Triclinic KLaIn2I5Cl from first principles

This crystal was modelled from KYIn2Cl6 (R3) by replacing 83.3% of the Cl by I in an ordered pattern, then replacing Y by La.

Method
Structure relaxed by HSE06 in our DFT code. Also run on that structure: r2SCAN+SOC (our DFT code). Relaxed separately: r2SCAN (our DFT code).

Computing times, on virtual CPUs of a shared AMD EPYC server
Method | k-points | One run
HSE06 (our DFT code) | 2×2×2 | 2.3 min on 1 CPU
r2SCAN (our DFT code) | 4×4×4 | 2.7 min on 2 CPUs
r2SCAN+SOC (our DFT code) | 4×4×4 | 5.6 min on 6 CPUs
TASK (VASP) | 4×4×4 | not given
One run is the wall time to compute the 10-atom cell from scratch, at fixed geometry with those k-points, plus any analysis of its bands, orbitals and charges, which differs between methods. Semilocal runs correct the energies, forces and stresses of HSE06 (our DFT code) for a coarse k-mesh, and a single run's time leaves them out.

The formation energy's elemental references include the I2 molecule. The HSE06 k-mesh is coarse, which can put its gap about 0.05 eV off.

Structure
The crystal is triclinic (P1). Its primitive cell in extended XYZ format, in Å:
10
Lattice="4.3215 2.5546 7.5496 -4.2585 2.6759 7.4675 0.1364 -4.866 7.3826" pbc="T T T"
I -0.951 -2.394 9.81
I -1.595 2.246 9.723
I 2.714 0.496 9.856
I 1.332 -1.912 13.52
I 1.182 2.424 13.416
Cl -2.116 0.122 13.247
K -3.99 -1.94 14.687
La -0.013 0.15 11.495
In 0.147 0.315 15.874
In 0.07 -0.049 4.523

Properties
Band gap (eV): HSE06 gives 3.41, r2SCAN gives 2.77, r2SCAN+SOC gives 2.71
Formation energy (eV/atom): HSE06 gives −1.387, r2SCAN gives −1.468
Volume per atom (Å³): HSE06 gives 47.90, r2SCAN gives 46.62
Harmonic-mean hole mass (m_e): r2SCAN gives 1.11
Highest TO phonon at Γ (cm⁻¹): HSE06 gives 219, r2SCAN gives 217

In HSE06 the gap is indirect. Local-orbital LDA in the program CP2K disagrees on the volume per atom, giving 41.36 Å³.

Stability
At 0 K, HSE06 finds no imaginary vibration at the zone centre, though the machine-learned potential PET-MAD-S 1.6 finds almost no stiffness against one strain.